Relaxed structures: SrMgPd4Sn2

In SrMgPd4Sn2, every Pd atom was replaced by Ni, Cu, Ag or Pt. Each began in the structure of SrMgPd4Sn2, and the atoms and the lattice relaxed within its symmetry.

SrMgPd4Sn2 (R-3m), relaxed in PBEsol (GPAW):
{"group": "R-3m", "cell": {"a": 4.512, "c": 26.715}, "sites": [["Mg", "3b", 0, 0, 0.5], ["Pd", "6c", 0, 0, 0.1337], ["Pd", "6c", 0, 0, 0.4049], ["Sn", "6c", 0, 0, 0.2392], ["Sr", "3a", 0, 0, 0]]}

SrMgNi4Sn2 (R-3m), relaxed in PBEsol (GPAW):
{"group": "R-3m", "cell": {"a": 4.268, "c": 26.345}, "sites": [["Mg", "3b", 0, 0, 0.5], ["Ni", "6c", 0, 0, 0.132], ["Ni", "6c", 0, 0, 0.4092], ["Sn", "6c", 0, 0, 0.2372], ["Sr", "3a", 0, 0, 0]]}

SrMgCu4Sn2 (R-3m), unstable to distortion according to a learned potential, relaxed in PBEsol (GPAW):
{"group": "R-3m", "cell": {"a": 4.393, "c": 26.779}, "sites": [["Cu", "6c", 0, 0, 0.1324], ["Cu", "6c", 0, 0, 0.4063], ["Mg", "3b", 0, 0, 0.5], ["Sn", "6c", 0, 0, 0.2417], ["Sr", "3a", 0, 0, 0]]}

SrMgAg4Sn2 (R-3m), unstable to distortion according to a learned potential, relaxed in PBEsol (GPAW):
{"group": "R-3m", "cell": {"a": 4.706, "c": 27.153}, "sites": [["Ag", "6c", 0, 0, 0.1373], ["Ag", "6c", 0, 0, 0.4017], ["Mg", "3b", 0, 0, 0.5], ["Sn", "6c", 0, 0, 0.2472], ["Sr", "3a", 0, 0, 0]]}

SrMgPt4Sn2 (R-3m), relaxed in PBEsol (GPAW):
{"group": "R-3m", "cell": {"a": 4.49, "c": 27.191}, "sites": [["Mg", "3b", 0, 0, 0.5], ["Pt", "6c", 0, 0, 0.1368], ["Pt", "6c", 0, 0, 0.4062], ["Sn", "6c", 0, 0, 0.2407], ["Sr", "3a", 0, 0, 0]]}

SrMgNi4Sn2 (R-3m), held on the lattice of SrMgPd4Sn2, relaxed in r2SCAN (VASP) (doubtful: a control may not isolate what it is meant to, or may not be quite as described):
{"group": "R-3m", "cell": {"a": 4.541, "c": 27.053}, "sites": [["Mg", "3b", 0, 0, 0.5], ["Ni", "6c", 0, 0, 0.1097], ["Ni", "6c", 0, 0, 0.4123], ["Sn", "6c", 0, 0, 0.2383], ["Sr", "3a", 0, 0, 0]]}

SrMgNi4Sn2 (R-3m), held on the lattice of SrMgPd4Sn2, relaxed in PBEsol (GPAW) (doubtful: a control may not isolate what it is meant to, or may not be quite as described):
{"group": "R-3m", "cell": {"a": 4.512, "c": 26.716}, "sites": [["Mg", "3b", 0, 0, 0.5], ["Ni", "6c", 0, 0, 0.1112], ["Ni", "6c", 0, 0, 0.4111], ["Sn", "6c", 0, 0, 0.2376], ["Sr", "3a", 0, 0, 0]]}
